Relaxed structures: PdCu2O4

One point defect at a time was put into PdCu2O4: O vacancy; Pd vacancy; Pd-on-Cu antisite. The perfect cell has 28 atoms. Its lattice was held, and the atoms relaxed.

PdCu2O4 (C2/c), relaxed in PBEsol:
{"group": "C2/c", "cell": {"a": 7.54, "b": 10.096, "c": 5.332, "beta": 135.0}, "sites": [["Cu", "4a", 0, 0, 0], ["Cu", "4d", 0.25, 0.25, 0.5], ["O", "8f", 0.1933, 0.1512, 0.152], ["O", "8f", 0.2087, 0.4013, 0.2653], ["Pd", "4e", 0, 0.3749, 0.75]]}

A neutral O vacancy in PdCu2O4 (C2/c), 28-atom cell, relaxed in PBEsol:
27
Lattice="-2.6659 2.6659 -5.048 2.6659 -2.6659 -5.048 -5.3319 -5.3319 0" pbc="T T T"
O -4.227 -4.297 -7.869
O -1.093 -1.023 -7.811
Pd -5.295 -2.66 -7.593
Pd -0.027 -2.676 -7.515
O -1.69 -3.756 -7.342
O -3.67 -1.55 -7.332
Cu -1.345 -5.302 -6.34
Cu -1.315 0.029 -6.288
Cu -4.023 -5.312 -6.214
O 1.023 -3.778 -5.375
O -6.37 -1.552 -5.403
O -1 -1.535 -5.321
O -4.313 -3.823 -5.201
Pd -2.665 -2.671 -5.016
O -1.538 -4.289 -4.798
O -3.791 -1.051 -4.797
O -1.585 1.058 -4.683
Cu 0.039 -3.971 -3.799
Cu -5.375 -1.348 -3.836
Cu 0.009 -1.311 -3.816
Cu -5.346 -4.031 -3.665
O -3.746 -3.686 -2.789
O -1.61 -1.633 -2.765
O 1.094 -1.132 -2.347
O -6.332 -4.272 -1.998
Cu -1.35 -2.689 -1.278
Pd 0.004 -0.024 -0.323

A neutral Pd vacancy in PdCu2O4 (C2/c), 28-atom cell, spin-polarized, relaxed in PBEsol:
{"group": "C2", "cell": {"a": 7.54, "b": 10.096, "c": 7.54, "beta": 90.0}, "sites": [["Cu", "4c", 0.1203, 0.3788, 0.6295], ["Cu", "4c", 0.1248, 0.1204, 0.8779], ["Cu", "4c", 0.1253, 0.8736, 0.1217], ["Cu", "4c", 0.1265, 0.6271, 0.3766], ["O", "4c", 0.0087, 0.2232, 0.7046], ["O", "4c", 0.0109, 0.7218, 0.1993], ["O", "4c", 0.059, 0.9623, 0.7818], ["O", "4c", 0.0604, 0.4723, 0.2561], ["O", "4c", 0.1997, 0.2744, 0.9924], ["O", "4c", 0.2052, 0.7803, 0.4887], ["O", "4c", 0.2172, 0.5382, 0.564], ["O", "4c", 0.2442, 0.0278, 0.0571], ["Pd", "2a", 0, 0.5004, 0], ["Pd", "4c", 0.25, 0.7494, 0.7463]]}

A neutral Pd-on-Cu antisite in PdCu2O4 (C2/c), 28-atom cell, relaxed in PBEsol:
28
Lattice="-2.6659 2.6659 -5.048 2.6659 -2.6659 -5.048 -5.3319 -5.3319 0" pbc="T T T"
O -4.24 -4.333 -7.86
O -1.105 -1.046 -7.849
Pd -5.304 -2.681 -7.565
Pd -0.023 -2.699 -7.548
O -1.663 -3.799 -7.303
O -3.67 -1.568 -7.291
Cu -3.999 -5.332 -6.31
Cu -1.325 -5.328 -6.29
Cu -1.341 -0.004 -6.33
O -4.26 -3.741 -5.393
O 1.004 -3.763 -5.329
O -6.368 -1.553 -5.318
O -1.003 -1.533 -5.317
Pd 2.638 -2.651 -5.055
Pd -2.643 -2.632 -5.072
O -3.758 -6.33 -4.76
O -1.561 -4.285 -4.771
O -3.776 -1.013 -4.776
O -1.645 1.017 -4.825
Pd -5.332 -3.999 -3.786
Cu 0 -3.999 -3.786
Cu -5.337 -1.357 -3.792
Cu 0.005 -1.309 -3.78
O -1.556 -1.653 -2.796
O -3.687 -3.683 -2.747
O 1.036 -1.113 -2.254
O -6.404 -4.257 -2.179
Cu -1.333 -2.666 -1.262
